Relaxed structures: Co3Ni2Si10

Shear strain was applied to Co3Ni2Si10 between [010] and [001]. The strain is the decrease of the right angle between them, in hundredths of a radian. Indices refer to the conventional cell of the ordered crystal (C2/m). On the cubic axes of the simpler crystal in which Co and Ni aren't told apart, [001] is of the type <111> and [010] is of the type <110>. Only the atoms relaxed in the strained cells.

Co3Ni2Si10 (C2/m), relaxed in LDA (VASP):
{"group": "C2/m", "cell": {"a": 12.427, "b": 3.748, "c": 9.194, "beta": 119.54}, "sites": [["Co", "2c", 0, 0, 0.5], ["Co", "4i", 0.1985, 0, 0.2972], ["Ni", "4i", 0.1007, 0.5, 0.9001], ["Si", "4i", 0.0015, 0, 0.2546], ["Si", "4i", 0.1003, 0.5, 0.646], ["Si", "4i", 0.1008, 0.5, 0.1526], ["Si", "4i", 0.1997, 0, 0.0521], ["Si", "4i", 0.201, 0, 0.5496]]}

Co3Ni2Si10 (C2/m), +0.75% shear strain between [010] and [001], relaxed in LDA (VASP):
{"group": "P-1", "cell": {"a": 3.748, "b": 6.483, "c": 8.376, "alpha": 97.47, "beta": 102.61, "gamma": 106.59}, "sites": [["Co", "1h", 0.5, 0.5, 0.5], ["Co", "2i", 0.0986, 0.9003, 0.2973], ["Ni", "2i", 0.2998, 0.6988, 0.9001], ["Si", "2i", 0.0448, 0.4453, 0.646], ["Si", "2i", 0.1481, 0.3474, 0.9479], ["Si", "2i", 0.2521, 0.2516, 0.2546], ["Si", "2i", 0.3495, 0.1477, 0.5496], ["Si", "2i", 0.4475, 0.049, 0.8474]]}

Co3Ni2Si10 (C2/m), +1.5% shear strain between [010] and [001], relaxed in LDA (VASP):
{"group": "P-1", "cell": {"a": 3.748, "b": 6.476, "c": 8.366, "alpha": 97.62, "beta": 102.3, "gamma": 106.4}, "sites": [["Co", "1h", 0.5, 0.5, 0.5], ["Co", "2i", 0.0984, 0.9003, 0.2973], ["Ni", "2i", 0.3001, 0.6988, 0.9001], ["Si", "2i", 0.0438, 0.4453, 0.646], ["Si", "2i", 0.1487, 0.3474, 0.9479], ["Si", "2i", 0.2512, 0.2515, 0.2546], ["Si", "2i", 0.3503, 0.1477, 0.5496], ["Si", "2i", 0.4468, 0.049, 0.8474]]}

Co3Ni2Si10 (C2/m), +2.25% shear strain between [010] and [001], relaxed in LDA (VASP):
{"group": "P-1", "cell": {"a": 3.748, "b": 6.47, "c": 8.356, "alpha": 97.77, "beta": 101.99, "gamma": 106.2}, "sites": [["Co", "1h", 0.5, 0.5, 0.5], ["Co", "2i", 0.0982, 0.9003, 0.2972], ["Ni", "2i", 0.3004, 0.6988, 0.9001], ["Si", "2i", 0.0429, 0.4452, 0.646], ["Si", "2i", 0.1493, 0.3474, 0.9479], ["Si", "2i", 0.2502, 0.2515, 0.2546], ["Si", "2i", 0.3512, 0.1478, 0.5496], ["Si", "2i", 0.4461, 0.049, 0.8474]]}
